Relaxed structures from a DFT study of Er on Sb's site in Sb2Se3 (Pnma)

They can include metastable forms and reference structures, such as a clean host or a free molecule. Learned potentials proposed many of the starting structures, and made any amorphous part.

A periodic cell (1 Er, 47 Sb and 72 Se atoms), relaxed in r2SCAN+rVV10:
120
Lattice="0 11.9659 11.609 0 11.9659 -11.609 -12.0115 0 11.609" pbc="T T T"
Se -0.626 11.015 -7.555
Se -0.627 14.907 -7.555
Sb -1.763 8.897 -5.359
Sb -1.733 12.959 -5.396
Sb -6.359 10.953 -3.835
Se -2.523 7.017 -3.576
Se -2.515 11.011 -3.601
Se -2.513 14.912 -3.601
Se -8.543 10.968 -2.288
Sb -0.311 7.053 -2.029
Sb -0.344 11 -2.038
Sb -0.344 14.917 -2.037
Sb -0.316 18.855 -2.027
Sb -0.291 3.035 -1.935
Se -5.381 8.973 -1.533
Se -5.407 12.962 -1.516
Se -5.385 16.948 -1.53
Se -1.535 5.072 -0.685
Se -1.53 9.041 -0.678
Se -1.532 16.878 -0.674
Se -1.537 20.841 -0.686
Se -1.53 12.962 -0.646
Sb -7.767 8.977 -0.479
Sb -7.783 12.955 -0.454
Sb -4.255 7.001 0.42
Sb -4.285 10.978 0.416
Sb -4.285 14.95 0.42
Sb -4.254 18.928 0.421
Se -10.584 10.88 0.599
Se -6.638 6.987 1.469
Se -6.673 10.967 1.463
Se -6.675 14.954 1.465
Er -11.986 12.962 2.006
Se -3.451 5.008 2.212
Se -3.475 8.997 2.224
Se -3.495 12.961 2.223
Se -3.476 16.928 2.226
Se -3.453 20.917 2.214
Se -9.477 12.956 3.365
Se -9.487 8.902 3.462
Se -9.482 17.017 3.458
Sb -5.629 4.984 3.762
Sb -5.647 8.979 3.798
Sb -5.661 12.964 3.817
Sb -5.647 16.947 3.801
Sb -5.632 20.945 3.763
Se -0.663 7.022 4.337
Se -0.665 18.895 4.342
Se -0.645 10.977 4.353
Se -0.648 14.944 4.354
Se -4.462 6.982 5.138
Sb -10.248 11.022 5.116
Sb -10.249 14.9 5.112
Se -4.464 18.943 5.142
Se -4.433 3.014 5.155
Se -4.458 10.969 5.157
Se -4.457 14.952 5.158
Se -4.435 22.912 5.154
Sb -10.279 7.012 5.357
Sb -10.278 18.913 5.352
Sb -1.763 5.054 6.248
Sb -1.715 9.016 6.224
Sb -1.718 16.899 6.23
Se -7.496 0.995 6.373
Se -7.534 4.987 6.399
Se -7.549 8.986 6.388
Se -7.533 12.958 6.409
Sb -1.761 12.961 6.358
Se -7.547 16.932 6.391
Se -7.535 20.932 6.401
Se -11.373 9.023 7.225
Se -11.335 12.964 7.15
Se -11.369 16.899 7.215
Se -11.373 4.981 7.342
Sb -6.364 6.98 7.744
Sb -6.364 18.933 7.744
Sb -6.359 2.996 7.778
Sb -6.345 10.962 7.752
Sb -6.342 14.949 7.756
Se -2.525 6.934 8.029
Se -2.515 10.967 8.111
Se -2.517 14.948 8.117
Se -8.541 2.983 9.322
Se -8.519 7.002 9.329
Se -8.509 10.973 9.337
Se -8.509 14.946 9.336
Se -8.521 18.913 9.328
Sb -0.294 10.904 9.666
Se -5.331 8.969 10.096
Se -5.322 12.959 10.081
Se -5.331 16.948 10.094
Sb -7.768 4.967 11.136
Sb -7.721 8.972 11.143
Sb -7.707 12.957 11.134
Se -1.454 12.955 11.076
Sb -7.719 16.94 11.145
Sb -4.228 10.945 11.992
Sb -4.227 14.981 11.994
Se -10.582 3.074 12.208
Se -10.456 7.086 12.165
Se -10.449 11.004 12.216
Se -10.446 14.923 12.217
Se -10.458 18.835 12.165
Se -6.637 6.969 13.078
Se -6.59 10.977 13.079
Se -6.591 14.946 13.079
Sb -11.67 5.06 13.488
Sb -11.674 20.864 13.489
Sb -11.629 9.024 13.576
Sb -11.641 12.966 13.571
Sb -11.628 16.904 13.576
Se -3.384 12.96 13.814
Se -9.486 8.987 15.164
Se -9.5 12.961 15.182
Se -9.49 16.938 15.169
Sb -5.573 12.966 15.44
Sb -10.266 10.97 16.992
Sb -10.27 14.953 16.994
Se -11.369 8.972 18.948
Se -11.36 12.958 18.957

A periodic cell (48 Sb and 72 Se atoms), relaxed in r2SCAN+rVV10:
120
Lattice="0 11.9659 11.609 0 11.9659 -11.609 -12.0115 0 11.609" pbc="T T T"
Se -0.638 10.969 -7.3
Se -0.64 14.957 -7.301
Sb -1.742 8.976 -5.362
Sb -1.744 12.965 -5.362
Sb -6.364 10.966 -3.818
Se -2.528 6.981 -3.553
Se -2.528 10.969 -3.553
Se -2.528 14.958 -3.553
Se -8.534 10.967 -2.249
Sb -0.356 2.991 -1.988
Sb -0.356 6.979 -1.986
Sb -0.357 10.97 -1.987
Sb -0.356 14.957 -1.988
Sb -0.356 18.945 -1.986
Se -5.367 8.974 -1.495
Se -5.369 12.963 -1.495
Se -5.369 16.951 -1.495
Se -1.535 4.985 -0.627
Se -1.535 8.974 -0.627
Se -1.536 12.964 -0.627
Se -1.535 16.951 -0.627
Se -1.535 20.94 -0.627
Sb -7.748 8.971 -0.44
Sb -7.751 12.959 -0.441
Sb -4.261 6.984 0.44
Sb -4.26 10.973 0.441
Sb -4.264 14.961 0.44
Sb -4.261 18.95 0.44
Se -10.476 10.968 0.627
Se -6.642 6.98 1.495
Se -6.642 10.969 1.495
Se -6.645 14.957 1.495
Sb -11.654 12.962 1.987
Se -3.477 4.987 2.249
Se -3.477 8.976 2.249
Se -3.478 12.965 2.249
Se -3.477 16.953 2.249
Se -3.477 20.942 2.249
Se -9.483 8.974 3.553
Se -9.483 12.963 3.553
Se -9.484 16.951 3.553
Sb -5.647 4.99 3.817
Sb -5.647 8.978 3.816
Sb -5.647 12.966 3.817
Sb -5.646 16.956 3.817
Sb -5.647 20.944 3.816
Se -0.638 6.98 4.309
Se -0.638 10.969 4.309
Se -0.64 14.957 4.308
Se -0.638 18.946 4.309
Se -4.469 2.993 5.178
Se -4.469 6.982 5.177
Se -4.469 10.97 5.177
Se -4.47 14.959 5.178
Se -4.469 18.948 5.177
Se -4.469 22.935 5.177
Sb -10.267 6.978 5.361
Sb -10.267 10.967 5.362
Sb -10.27 14.956 5.362
Sb -10.267 18.944 5.361
Sb -1.745 4.988 6.248
Sb -1.742 8.976 6.247
Sb -1.744 12.965 6.247
Sb -1.745 16.953 6.248
Se -7.543 0.996 6.432
Se -7.542 4.984 6.432
Se -7.542 8.973 6.431
Se -7.543 12.962 6.432
Se -7.542 16.95 6.432
Se -7.542 20.939 6.431
Se -11.374 4.986 7.3
Se -11.372 8.974 7.3
Se -11.374 12.963 7.3
Se -11.374 16.951 7.3
Sb -6.364 2.988 7.793
Sb -6.365 6.976 7.792
Sb -6.364 10.965 7.792
Sb -6.364 14.954 7.793
Sb -6.365 18.942 7.793
Se -2.528 6.981 8.056
Se -2.528 10.969 8.056
Se -2.528 14.958 8.056
Se -8.534 2.99 9.36
Se -8.534 6.979 9.36
Se -8.534 10.967 9.36
Se -8.534 14.956 9.36
Se -8.534 18.945 9.36
Sb -0.357 10.97 9.622
Se -5.367 8.974 10.114
Se -5.369 12.963 10.114
Se -5.369 16.951 10.114
Se -1.536 12.964 10.982
Sb -7.751 4.982 11.169
Sb -7.748 8.971 11.169
Sb -7.751 12.959 11.168
Sb -7.751 16.947 11.169
Sb -4.26 10.973 12.05
Sb -4.264 14.961 12.049
Se -10.476 2.991 12.236
Se -10.476 6.981 12.236
Se -10.476 10.968 12.236
Se -10.476 14.957 12.236
Se -10.476 18.947 12.236
Se -6.642 6.98 13.104
Se -6.642 10.969 13.104
Se -6.645 14.957 13.104
Sb -11.655 4.986 13.595
Sb -11.656 8.975 13.597
Sb -11.654 12.962 13.596
Sb -11.655 16.952 13.595
Sb -11.656 20.94 13.597
Se -3.478 12.965 13.858
Se -9.483 8.974 15.162
Se -9.483 12.963 15.162
Se -9.484 16.951 15.162
Sb -5.647 12.966 15.426
Sb -10.267 10.966 16.971
Sb -10.27 14.956 16.971
Se -11.372 8.974 18.91
Se -11.374 12.963 18.909

A periodic cell (1 Er, 47 Sb and 72 Se atoms, charge +2), relaxed in r2SCAN+rVV10:
120
Lattice="0 11.9659 11.609 0 11.9659 -11.609 -12.0115 0 11.609" pbc="T T T"
Er -0.298 13.101 -9.546
Se -0.704 14.969 -7.453
Se -0.691 11.014 -7.45
Sb -1.803 8.953 -5.313
Sb -1.803 13.008 -5.25
Sb -6.412 10.967 -3.796
Se -2.531 7.049 -3.519
Se -2.525 11.009 -3.52
Se -2.511 14.999 -3.502
Se -8.59 10.988 -2.225
Sb -0.31 7.064 -1.97
Sb -0.315 11.029 -1.981
Sb -0.307 14.942 -1.932
Sb -0.282 3.052 -1.78
Sb -0.224 18.914 -1.75
Se -5.397 8.979 -1.521
Se -5.402 12.975 -1.507
Se -5.389 16.972 -1.502
Se -1.568 5.119 -0.636
Se -1.524 9.057 -0.638
Se -1.53 12.991 -0.62
Se -1.529 16.915 -0.559
Se -1.383 20.941 -0.595
Sb -7.747 8.959 -0.427
Sb -7.772 12.983 -0.443
Sb -4.261 10.98 0.428
Sb -4.27 6.991 0.452
Sb -4.294 14.973 0.456
Sb -4.242 18.958 0.459
Se -10.451 11.231 1.087
Se -6.653 6.994 1.502
Se -6.628 10.97 1.484
Se -6.673 14.978 1.509
Se -3.472 5.028 2.243
Se -3.458 8.999 2.239
Se -3.477 12.974 2.239
Se -3.447 20.937 2.247
Se -3.481 16.947 2.263
Se -9.587 12.46 2.945
Se -9.546 17.064 3.505
Se -9.477 8.867 3.61
Sb -5.627 5.008 3.816
Sb -5.615 9 3.818
Sb -5.647 12.97 3.805
Sb -5.657 16.968 3.81
Sb -5.624 20.956 3.805
Se -0.642 18.943 4.313
Se -0.672 7.084 4.383
Se -0.675 10.997 4.403
Se -0.677 14.952 4.404
Se -4.432 3.051 5.223
Se -4.451 7.002 5.194
Sb -10.3 10.929 5.201
Se -4.455 10.996 5.188
Se -4.49 14.959 5.183
Sb -10.213 19.043 5.233
Se -4.488 18.951 5.196
Se -4.445 22.921 5.226
Sb -10.427 15.113 5.36
Sb -10.302 6.911 5.487
Sb -1.724 8.973 6.246
Sb -1.798 5.084 6.314
Sb -1.777 12.997 6.308
Se -7.509 1.023 6.393
Se -7.538 5.023 6.445
Se -7.555 8.991 6.413
Se -7.629 12.964 6.371
Se -7.593 16.938 6.404
Sb -1.8 16.882 6.374
Se -7.571 20.94 6.433
Se -11.287 16.883 7.147
Se -11.377 9.055 7.234
Se -11.393 5.015 7.347
Se -11.384 13.013 7.255
Sb -6.41 11 7.728
Sb -6.41 14.943 7.727
Sb -6.38 3.017 7.829
Sb -6.35 6.999 7.788
Sb -6.408 18.943 7.776
Se -2.407 6.928 8.122
Se -2.54 10.983 8.134
Se -2.523 14.978 8.162
Se -8.569 3.009 9.366
Se -8.512 7.035 9.368
Sb -0.282 10.939 9.396
Se -8.526 10.994 9.374
Se -8.535 14.943 9.376
Se -8.551 18.924 9.388
Se -5.319 9.008 10.122
Se -5.327 12.977 10.128
Se -5.359 16.945 10.116
Se -1.482 12.981 11.047
Sb -7.763 5.011 11.168
Sb -7.706 9.01 11.175
Sb -7.711 12.973 11.185
Sb -7.74 16.933 11.181
Sb -4.232 10.965 11.985
Sb -4.256 14.995 11.991
Se -10.471 7.113 12.194
Se -10.458 11.036 12.236
Se -10.686 3.104 12.323
Se -10.461 14.931 12.265
Se -10.497 18.882 12.334
Se -6.627 6.997 13.113
Se -6.566 11.004 13.117
Se -6.597 14.956 13.122
Sb -11.752 5.149 13.516
Sb -11.679 9.066 13.546
Sb -11.672 12.978 13.613
Sb -11.683 16.891 13.635
Se -3.371 12.992 13.844
Sb -11.736 20.841 13.866
Se -9.499 9.076 15.135
Se -9.511 12.98 15.2
Se -9.503 16.923 15.215
Sb -5.559 12.99 15.519
Sb -10.291 11.025 17.045
Sb -10.264 14.967 16.979
Se -11.381 9.015 19.005
Se -11.402 12.974 18.996

A periodic cell (1 Er, 47 Sb and 72 Se atoms, charge -2), relaxed in r2SCAN+rVV10:
120
Lattice="0 11.9659 11.609 0 11.9659 -11.609 -12.0115 0 11.609" pbc="T T T"
Er -0.052 12.945 -9.406
Se -0.682 10.986 -7.465
Se -0.684 14.909 -7.469
Sb -1.76 8.783 -5.334
Sb -1.767 12.951 -5.339
Sb -6.336 10.931 -3.84
Se -2.499 6.86 -3.553
Se -2.546 10.941 -3.593
Se -2.544 14.964 -3.596
Se -8.532 10.945 -2.273
Sb -0.352 10.971 -2.069
Sb -0.352 14.928 -2.063
Sb -0.31 18.938 -1.851
Sb -0.306 6.96 -1.844
Se -5.354 8.954 -1.549
Se -5.39 12.955 -1.546
Se -5.362 16.955 -1.546
Se -1.553 9.012 -0.694
Se -1.517 12.951 -0.683
Se -1.554 16.89 -0.692
Se -1.544 5.123 -0.533
Sb -7.719 8.905 -0.456
Sb -7.769 12.953 -0.493
Se -1.544 20.774 -0.534
Sb -4.183 6.934 0.419
Sb -4.247 10.952 0.41
Sb -4.246 14.966 0.408
Sb -4.181 18.989 0.414
Se -10.496 10.981 0.753
Se -6.619 6.973 1.467
Se -6.637 10.952 1.45
Se -6.636 14.961 1.451
Se -3.46 8.988 2.229
Se -3.482 12.954 2.209
Se -3.46 16.927 2.226
Se -3.488 4.998 2.262
Se -3.495 20.913 2.262
Se -9.507 8.97 3.445
Se -9.512 12.946 3.441
Se -9.509 16.932 3.441
Sb -5.689 5.012 3.786
Sb -5.665 8.983 3.755
Sb -5.666 12.959 3.779
Sb -5.66 16.931 3.755
Sb -5.69 20.91 3.797
Se -0.561 10.934 4.149
Se -0.559 14.969 4.138
Se -0.662 7.002 4.284
Se -0.66 18.899 4.289
Se -4.487 6.992 5.14
Sb -10.268 10.944 5.145
Se -4.473 10.966 5.127
Se -4.472 14.944 5.129
Sb -10.27 14.955 5.143
Se -4.485 18.92 5.144
Se -4.498 3.018 5.179
Se -4.496 22.896 5.183
Sb -10.294 6.946 5.34
Sb -10.295 18.948 5.335
Sb -1.759 5.15 6.268
Sb -1.699 9.111 6.336
Sb -1.7 16.777 6.345
Se -7.52 0.986 6.408
Se -7.549 5.014 6.43
Se -7.536 9.002 6.394
Se -7.509 12.953 6.407
Sb -1.843 12.952 6.394
Se -7.536 16.907 6.396
Se -7.548 20.895 6.43
Se -11.27 4.923 7.221
Se -11.379 8.966 7.215
Se -11.399 12.952 7.248
Se -11.376 16.929 7.205
Sb -6.336 6.999 7.745
Sb -6.285 10.965 7.714
Sb -6.284 14.936 7.713
Sb -6.334 18.905 7.739
Sb -6.34 3.004 7.766
Se -2.505 7.065 8.052
Se -2.379 11.042 8.133
Se -2.393 14.86 8.139
Se -8.534 2.994 9.337
Se -8.493 7.021 9.338
Se -8.462 10.972 9.323
Se -8.46 14.941 9.324
Se -8.49 18.884 9.335
Sb -11.727 2.456 10.046
Se -5.308 8.99 10.13
Se -5.317 12.954 10.13
Se -5.306 16.92 10.127
Sb -7.736 12.955 11.124
Sb -7.724 5.035 11.159
Sb -7.713 8.995 11.161
Sb -7.712 16.915 11.163
Se -1.559 12.934 11.314
Sb -4.257 10.962 12.043
Sb -4.258 14.965 12.035
Se -10.452 6.992 12.143
Se -10.453 18.911 12.137
Se -10.459 10.941 12.162
Se -10.458 14.965 12.161
Se -10.497 2.943 12.364
Se -6.615 6.975 13.075
Se -6.626 10.971 13.112
Se -6.624 14.937 13.11
Sb -11.78 5.088 13.419
Sb -11.77 20.809 13.433
Sb -11.632 9.032 13.633
Sb -11.589 12.957 13.57
Sb -11.627 16.877 13.638
Se -3.461 12.96 13.909
Se -9.438 8.893 15.082
Se -9.4 12.95 15.059
Se -9.43 17.009 15.082
Sb -5.673 12.959 15.489
Sb -10.239 10.971 16.909
Sb -10.241 14.924 16.906
Se -11.297 12.951 18.647
Se -11.272 9.014 18.828
Sb -11.741 11.438 21.659

A periodic cell (24 Sb and 36 Se atoms), relaxed in HSE06:
60
Lattice="0 0 -11.609 0 -11.9659 0 -12.0115 0 0" pbc="T T T"
Sb -4.278 -8.96 -11.174
Sb -4.278 -4.971 -11.174
Sb -4.278 -0.983 -11.174
Se -10.484 -9.009 -10.958
Se -10.484 -5.021 -10.958
Se -10.484 -1.032 -10.958
Se -6.629 -8.974 -10.119
Se -6.629 -4.985 -10.119
Se -6.629 -0.997 -10.119
Sb -11.639 -11.001 -9.616
Sb -11.639 -7.012 -9.616
Sb -11.639 -3.023 -9.616
Se -3.482 -10.96 -9.386
Se -3.482 -6.972 -9.386
Se -3.482 -2.983 -9.386
Se -9.525 -10.982 -8.03
Se -9.525 -6.994 -8.03
Se -9.525 -3.005 -8.03
Sb -5.601 -10.939 -7.797
Sb -5.6 -6.95 -7.797
Sb -5.601 -2.962 -7.797
Se -0.631 -8.973 -7.283
Se -0.631 -4.984 -7.283
Se -0.631 -0.995 -7.283
Se -4.468 -8.943 -6.442
Se -4.468 -4.954 -6.442
Se -4.468 -0.965 -6.442
Sb -10.287 -8.992 -6.24
Sb -10.287 -5.003 -6.24
Sb -10.287 -1.014 -6.24
Sb -1.725 -10.951 -5.369
Sb -1.725 -6.963 -5.369
Sb -1.725 -2.974 -5.369
Se -7.544 -11.001 -5.167
Se -7.544 -7.012 -5.167
Se -7.544 -3.023 -5.167
Se -11.38 -10.97 -4.326
Se -11.38 -6.982 -4.326
Se -11.38 -2.993 -4.326
Sb -6.411 -9.004 -3.812
Sb -6.411 -5.016 -3.812
Sb -6.411 -1.027 -3.812
Se -2.487 -8.961 -3.579
Se -2.487 -4.972 -3.579
Se -2.487 -0.983 -3.579
Se -8.529 -8.983 -2.223
Se -8.529 -4.994 -2.223
Se -8.529 -1.005 -2.223
Sb -0.373 -8.942 -1.993
Sb -0.373 -4.954 -1.993
Sb -0.373 -0.965 -1.993
Se -5.382 -10.969 -1.49
Se -5.382 -6.98 -1.49
Se -5.382 -2.992 -1.49
Se -1.528 -10.934 -0.651
Se -1.528 -6.945 -0.651
Se -1.528 -2.956 -0.651
Sb -7.733 -10.983 -0.435
Sb -7.733 -6.994 -0.435
Sb -7.733 -3.006 -0.435

A periodic cell (1 Er, 23 Sb and 36 Se atoms, charge +2), relaxed in HSE06:
60
Lattice="0 0 -11.609 0 -11.9659 0 -12.0115 0 0" pbc="T T T"
Sb -4.28 -8.93 -11.269
Sb -4.242 -1.015 -11.291
Sb -4.25 -4.98 -11.188
Se -10.687 -8.945 -10.871
Se -10.49 -4.957 -10.914
Se -10.456 -0.81 -10.52
Se -6.535 -0.991 -10.154
Se -6.581 -8.993 -10.134
Se -6.6 -4.984 -10.134
Sb -11.758 -6.93 -9.648
Se -3.382 -10.958 -9.452
Er -0.324 -10.883 -9.521
Se -3.452 -6.976 -9.427
Sb -11.742 -3.041 -9.407
Se -3.421 -2.994 -9.442
Se -9.602 -11.547 -8.682
Se -9.602 -6.928 -8.035
Se -9.524 -3.061 -8.002
Sb -5.559 -6.96 -7.843
Sb -5.523 -2.967 -7.834
Sb -5.494 -10.951 -7.745
Se -0.701 -9.011 -7.382
Se -0.7 -0.961 -7.387
Se -0.648 -4.94 -7.21
Se -4.436 -8.924 -6.412
Se -4.455 -4.969 -6.436
Sb -10.329 -1.026 -6.374
Se -4.414 -0.988 -6.409
Sb -10.416 -8.818 -6.231
Sb -10.253 -4.996 -6.233
Se -7.552 -11.017 -5.285
Sb -1.747 -3.068 -5.34
Sb -1.806 -10.892 -5.213
Se -7.579 -7.027 -5.215
Sb -1.822 -6.969 -5.204
Se -7.561 -3.035 -5.218
Se -11.305 -7.098 -4.44
Se -11.37 -2.88 -4.353
Se -11.41 -10.945 -4.313
Sb -6.458 -9.021 -3.86
Sb -6.444 -5.027 -3.857
Sb -6.468 -1.023 -3.869
Se -2.326 -4.999 -3.511
Se -2.492 -0.969 -3.503
Se -2.453 -8.934 -3.443
Se -8.55 -9.005 -2.224
Se -8.517 -4.994 -2.206
Se -8.553 -0.997 -2.219
Sb -0.249 -0.938 -2.222
Sb -0.223 -8.928 -1.738
Sb -0.128 -4.922 -1.734
Se -5.37 -10.977 -1.512
Se -5.382 -6.997 -1.52
Se -5.355 -2.995 -1.523
Se -1.463 -10.964 -0.609
Se -1.527 -6.871 -0.628
Se -1.332 -2.904 -0.641
Sb -7.711 -10.989 -0.444
Sb -7.723 -7.019 -0.441
Sb -7.688 -3.008 -0.44

A periodic cell (1 Er, 23 Sb and 36 Se atoms, charge +1, net moment 1 μB), relaxed in HSE06:
60
Lattice="0 0 -11.609 0 -11.9659 0 -12.0115 0 0" pbc="T T T"
Sb -4.269 -8.932 -11.216
Sb -4.272 -4.965 -11.162
Sb -4.267 -1 -11.214
Se -10.432 -4.988 -10.999
Se -10.595 -8.946 -10.901
Se -10.591 -1.02 -10.901
Se -6.588 -8.991 -10.112
Se -6.615 -4.985 -10.105
Se -6.593 -0.99 -10.12
Sb -11.694 -6.939 -9.704
Sb -11.679 -3.022 -9.701
Er -0.108 -10.961 -9.526
Se -3.396 -10.964 -9.416
Se -3.455 -6.973 -9.402
Se -3.451 -2.983 -9.402
Se -9.583 -10.968 -8.156
Se -9.573 -6.942 -8.054
Se -9.563 -3.017 -8.059
Sb -5.568 -6.962 -7.81
Sb -5.563 -2.958 -7.804
Sb -5.516 -10.941 -7.723
Se -0.681 -9.016 -7.411
Se -0.677 -0.933 -7.396
Se -0.71 -4.968 -7.175
Sb -10.313 -9.021 -6.414
Se -4.425 -8.928 -6.401
Se -4.455 -4.956 -6.436
Se -4.42 -0.984 -6.4
Sb -10.3 -0.934 -6.417
Sb -10.332 -4.985 -6.222
Sb -1.733 -6.931 -5.302
Sb -1.736 -3.006 -5.312
Se -7.494 -11.014 -5.205
Sb -1.718 -10.941 -5.243
Se -7.549 -7.03 -5.186
Se -7.543 -3.027 -5.187
Se -11.329 -10.963 -4.319
Se -11.359 -7.024 -4.32
Se -11.378 -2.94 -4.297
Sb -6.415 -9.005 -3.809
Sb -6.429 -5.024 -3.839
Sb -6.409 -1.041 -3.811
Se -2.47 -4.978 -3.555
Se -2.453 -8.99 -3.486
Se -2.461 -0.95 -3.493
Se -8.53 -8.997 -2.213
Se -8.515 -5 -2.209
Se -8.526 -1.003 -2.217
Sb -0.283 -4.968 -2.008
Sb -0.298 -1.004 -1.962
Sb -0.295 -8.952 -1.915
Se -5.387 -10.976 -1.481
Se -5.372 -6.987 -1.486
Se -5.372 -2.998 -1.484
Se -1.515 -6.931 -0.684
Se -1.515 -3.005 -0.694
Se -1.469 -10.965 -0.548
Sb -7.729 -11.001 -0.419
Sb -7.727 -7.021 -0.434
Sb -7.727 -3.001 -0.429

A periodic cell (1 Er, 23 Sb and 36 Se atoms), relaxed in HSE06:
60
Lattice="0 0 -11.609 0 -11.9659 0 -12.0115 0 0" pbc="T T T"
Sb -4.273 -8.935 -11.201
Sb -4.286 -4.963 -11.167
Sb -4.275 -0.993 -11.198
Se -10.458 -5.016 -11.047
Se -10.589 -1.081 -10.96
Se -10.577 -8.942 -10.944
Se -6.606 -8.983 -10.115
Se -6.627 -4.983 -10.103
Se -6.613 -0.989 -10.117
Sb -11.642 -6.966 -9.672
Sb -11.65 -3.052 -9.698
Er -12 -10.984 -9.536
Se -3.432 -10.96 -9.404
Se -3.471 -6.969 -9.396
Se -3.471 -2.978 -9.394
Se -9.519 -10.988 -8.133
Se -9.552 -3.054 -8.063
Se -9.543 -6.941 -8.049
Sb -5.585 -6.955 -7.807
Sb -5.586 -2.954 -7.803
Sb -5.552 -10.936 -7.732
Se -0.629 -9.037 -7.428
Se -0.635 -0.936 -7.416
Se -0.684 -4.986 -7.167
Sb -10.265 -9.072 -6.397
Se -4.44 -8.928 -6.414
Se -4.466 -4.951 -6.444
Sb -10.267 -0.963 -6.399
Se -4.441 -0.975 -6.413
Sb -10.304 -5.008 -6.207
Sb -1.723 -10.95 -5.26
Sb -1.727 -6.936 -5.305
Sb -1.729 -3.006 -5.315
Se -7.496 -11.002 -5.175
Se -7.545 -7.02 -5.168
Se -7.544 -3.015 -5.168
Se -11.334 -10.974 -4.363
Se -11.379 -7.032 -4.309
Se -11.387 -2.947 -4.311
Sb -6.401 -8.998 -3.797
Sb -6.422 -5.016 -3.822
Sb -6.398 -1.036 -3.796
Se -2.487 -4.968 -3.575
Se -2.469 -9.005 -3.505
Se -2.468 -0.939 -3.508
Se -8.521 -8.989 -2.211
Se -8.519 -4.994 -2.211
Se -8.523 -1 -2.212
Sb -0.295 -4.956 -2.012
Sb -0.307 -8.933 -1.925
Sb -0.303 -0.993 -1.939
Se -5.396 -10.968 -1.467
Se -5.384 -6.977 -1.471
Se -5.387 -2.992 -1.471
Se -1.531 -6.925 -0.698
Se -1.541 -2.997 -0.704
Se -1.465 -10.961 -0.525
Sb -7.742 -10.99 -0.409
Sb -7.746 -7.012 -0.422
Sb -7.749 -2.994 -0.418

A periodic cell (1 Er, 23 Sb and 36 Se atoms, charge -1, net moment 1 μB), relaxed in HSE06:
60
Lattice="0 0 -11.609 0 -11.9659 0 -12.0115 0 0" pbc="T T T"
Sb -4.282 -8.921 -11.211
Sb -4.231 -4.939 -11.167
Sb -4.296 -0.973 -11.223
Se -10.473 -4.995 -11.076
Se -10.583 -1.076 -10.964
Se -10.588 -8.941 -10.946
Se -6.617 -8.977 -10.123
Se -6.636 -4.973 -10.101
Se -6.626 -0.975 -10.124
Sb -11.679 -6.944 -9.668
Sb -11.69 -3.066 -9.696
Er -11.996 -10.986 -9.518
Se -3.453 -10.946 -9.408
Se -3.488 -6.952 -9.395
Se -3.474 -2.966 -9.399
Se -9.502 -10.991 -8.145
Se -9.554 -6.922 -8.071
Se -9.576 -3.079 -8.08
Sb -5.617 -6.937 -7.816
Sb -5.602 -2.942 -7.817
Sb -5.564 -10.922 -7.73
Se -0.623 -9.02 -7.475
Se -0.644 -0.943 -7.435
Se -0.709 -4.982 -7.142
Sb -10.272 -9.083 -6.413
Se -4.455 -8.909 -6.424
Se -4.486 -4.939 -6.449
Sb -10.285 -0.951 -6.402
Se -4.446 -0.964 -6.424
Sb -10.32 -5.016 -6.213
Sb -1.719 -3.003 -5.256
Se -7.493 -10.99 -5.17
Sb -1.73 -10.941 -5.212
Se -7.546 -7.009 -5.161
Sb -1.723 -6.937 -5.241
Se -7.55 -3.008 -5.169
Se -11.306 -10.971 -4.4
Se -11.362 -7.048 -4.303
Se -11.368 -2.931 -4.295
Sb -6.398 -8.989 -3.785
Sb -6.415 -5.007 -3.831
Sb -6.401 -1.031 -3.792
Se -2.448 -9.021 -3.456
Se -2.494 -4.97 -3.544
Se -2.436 -0.894 -3.463
Se -8.528 -8.976 -2.211
Se -8.511 -4.986 -2.205
Se -8.532 -0.997 -2.216
Sb -0.303 -4.952 -1.91
Sb -0.222 -0.904 -1.874
Sb -0.26 -9.013 -1.82
Se -5.413 -10.956 -1.469
Se -5.379 -6.963 -1.477
Se -5.388 -2.977 -1.469
Se -1.558 -3.002 -0.681
Se -1.548 -6.905 -0.644
Se -1.496 -10.973 -0.459
Sb -7.789 -10.985 -0.424
Sb -7.737 -6.986 -0.404
Sb -7.746 -3.011 -0.396

A periodic cell (1 Er, 23 Sb and 36 Se atoms, charge -2), relaxed in HSE06:
60
Lattice="0 0 -11.609 0 -11.9659 0 -12.0115 0 0" pbc="T T T"
Sb -4.288 -8.907 -11.207
Sb -4.086 -4.956 -11.222
Sb -4.3 -1.004 -11.213
Se -10.483 -4.987 -11.072
Se -10.477 -1.006 -10.894
Se -10.48 -9.013 -10.844
Se -6.584 -4.971 -10.187
Se -6.627 -8.96 -10.124
Se -6.637 -0.986 -10.131
Sb -11.751 -6.9 -9.655
Sb -11.731 -3.061 -9.67
Er -12.005 -10.993 -9.405
Se -3.51 -10.952 -9.368
Se -3.534 -6.948 -9.374
Se -3.514 -2.971 -9.38
Se -9.494 -10.992 -8.156
Se -9.55 -6.934 -8.162
Se -9.539 -3.017 -8.177
Sb -5.663 -10.924 -7.783
Sb -5.697 -6.923 -7.846
Sb -5.672 -2.956 -7.837
Se -0.659 -8.972 -7.558
Se -0.663 -1.004 -7.525
Se -0.713 -4.961 -7.313
Se -4.56 -8.901 -6.456
Se -4.546 -4.942 -6.467
Sb -10.315 -0.99 -6.453
Se -4.539 -0.971 -6.452
Sb -10.327 -9.037 -6.446
Sb -10.406 -5.024 -6.236
Se -7.527 -10.993 -5.183
Sb -1.888 -10.938 -5.177
Se -7.599 -7.005 -5.166
Sb -1.794 -6.998 -5.193
Se -7.591 -3.007 -5.164
Sb -1.77 -2.949 -5.163
Se -11.372 -10.949 -4.612
Se -11.357 -7.016 -4.466
Se -11.357 -2.968 -4.401
Sb -6.378 -8.988 -3.863
Sb -6.429 -5.008 -3.862
Sb -6.364 -1.024 -3.863
Se -2.428 -9.008 -3.483
Se -2.524 -4.987 -3.529
Se -2.431 -0.883 -3.459
Se -8.515 -8.968 -2.24
Se -8.499 -4.981 -2.203
Se -8.508 -0.986 -2.245
Sb -0.385 -4.968 -1.704
Sb -11.778 -0.555 -1.576
Se -5.4 -10.951 -1.496
Sb -11.73 -9.516 -1.501
Se -5.354 -6.974 -1.484
Se -5.357 -2.966 -1.487
Se -1.583 -2.998 -0.588
Sb -7.79 -10.968 -0.514
Se -1.591 -6.887 -0.521
Sb -7.694 -6.928 -0.378
Sb -7.697 -3.025 -0.381
Se -1.554 -11.008 -0.278
